Computed properties of Y3Pd2Mg7 (R-3m)

This crystal was modelled from Y3Ag2Al7 (R-3m) by replacing Ag by Pd, then replacing Al by Mg.

We optimised the atoms and lattice with plane-wave r2SCAN in VASP, keeping the symmetry. For comparison we relaxed it with PBEsol (VASP) and the machine-learned potential MACE-MPA-0.

Computing times, on virtual CPUs of a shared Intel Xeon server
Method | k-points | One run
r2SCAN (VASP) | 7×7×7 | 6.4 min on 2 CPUs
PBEsol (VASP) | 7×7×7 | 3.6 min on 2 CPUs
MACE-MPA-0 | n/a | under 1 s on 1 CPU
One run is the wall time to compute the 12-atom cell from scratch, at fixed geometry with those k-points, plus any analysis of its bands, orbitals and charges, which differs between methods.

The density of states is a broadened average over interpolated bands, and can be 20% or more from the value at the Fermi level itself.

Property | r2SCAN | PBEsol | MACE-MPA-0
Formation energy (eV/atom) | −0.312 | −0.272 | −0.288
Volume per atom (Å³) | 23.00 | 22.49 | 23.35
Density of states within 0.4 eV of E_F (states/eV per atom) | 0.79 | 0.88 | n/a

It has no band gap in r2SCAN.

At 0 K, MACE-MPA-0 finds a vibration that is very soft or unstable.

The crystal is trigonal (R-3m). Its primitive cell in POSCAR format:
Y3Pd2Mg7
1.0
0 5.0818 2.934
0 0 -5.868
-9.2549 -1.6939 2.934
Mg Y Pd
7 3 2
Direct
0.5 0 0.5
0.0723 0.6484 0.2246
0.9277 0.3516 0.7754
0.5762 0.1524 0.2246
0.4238 0.8476 0.7754
0.5762 0.6484 0.2246
0.4238 0.3516 0.7754
0 0 0
0.8548 0.7096 0.5644
0.1452 0.2904 0.4356
0.6661 0.3322 0.9983
0.3339 0.6678 0.0017